Relaxed structures: Y2TaNbO8

A uniaxial stress strained Y2TaNbO8 along [010]. Positive strain is tensile. Indices refer to the conventional cell of the ordered crystal (P2). The atoms and the rest of the lattice relaxed, so that the only stress is the imposed one.

Y2TaNbO8 (P2), -3% uniaxial strain along [010], relaxed in PBE (VASP):
{"group": "P2", "cell": {"a": 5.178, "b": 5.343, "c": 5.382, "beta": 96.6}, "sites": [["Nb", "1a", 0, 0.2027, 0], ["O", "2e", 0.2317, 0.0575, 0.7676], ["O", "2e", 0.2373, 0.9413, 0.2692], ["O", "2e", 0.2477, 0.5744, 0.652], ["O", "2e", 0.2486, 0.4233, 0.1501], ["Ta", "1b", 0, 0.8025, 0.5], ["Y", "1c", 0.5, 0.7398, 0], ["Y", "1d", 0.5, 0.262, 0.5]]}

Y2TaNbO8 (P2), -1.5% uniaxial strain along [010], relaxed in PBE (VASP):
{"group": "P2", "cell": {"a": 5.159, "b": 5.426, "c": 5.358, "beta": 96.46}, "sites": [["Nb", "1a", 0, 0.2008, 0], ["O", "2e", 0.2313, 0.0603, 0.7632], ["O", "2e", 0.2367, 0.9387, 0.2648], ["O", "2e", 0.2483, 0.579, 0.652], ["O", "2e", 0.2491, 0.4187, 0.1501], ["Ta", "1b", 0, 0.8042, 0.5], ["Y", "1c", 0.5, 0.7385, 0], ["Y", "1d", 0.5, 0.2631, 0.5]]}

Y2TaNbO8 (P2), +1.5% uniaxial strain along [010], relaxed in PBE (VASP):
{"group": "P2", "cell": {"a": 5.128, "b": 5.591, "c": 5.317, "beta": 96.07}, "sites": [["Nb", "1a", 0, 0.1963, 0], ["O", "2e", 0.229, 0.067, 0.7519], ["O", "2e", 0.2338, 0.9323, 0.2535], ["O", "2e", 0.2497, 0.589, 0.6515], ["O", "2e", 0.2502, 0.4088, 0.1496], ["Ta", "1b", 0, 0.8082, 0.5], ["Y", "1c", 0.5, 0.7344, 0], ["Y", "1d", 0.5, 0.2671, 0.5]]}

Y2TaNbO8 (P2), +3% uniaxial strain along [010], relaxed in PBE (VASP):
{"group": "P2", "cell": {"a": 5.115, "b": 5.673, "c": 5.3, "beta": 95.75}, "sites": [["Nb", "1a", 0, 0.1936, 0], ["O", "2e", 0.2268, 0.0711, 0.7446], ["O", "2e", 0.2313, 0.9282, 0.2462], ["O", "2e", 0.2504, 0.5944, 0.6507], ["O", "2e", 0.2508, 0.4035, 0.1488], ["Ta", "1b", 0, 0.8106, 0.5], ["Y", "1c", 0.5, 0.7309, 0], ["Y", "1d", 0.5, 0.2706, 0.5]]}

Y2TaNbO8 (P2), +3% uniaxial strain along [010], other dimensions held, relaxed in PBE (VASP):
{"group": "P2", "cell": {"a": 5.143, "b": 5.673, "c": 5.336, "beta": 96.29}, "sites": [["Nb", "1a", 0, 0.1918, 0], ["O", "2e", 0.2259, 0.0722, 0.7443], ["O", "2e", 0.2299, 0.9269, 0.2458], ["O", "2e", 0.251, 0.5956, 0.6494], ["O", "2e", 0.2512, 0.4022, 0.1474], ["Ta", "1b", 0, 0.8122, 0.5], ["Y", "1c", 0.5, 0.7311, 0], ["Y", "1d", 0.5, 0.2709, 0.5]]}
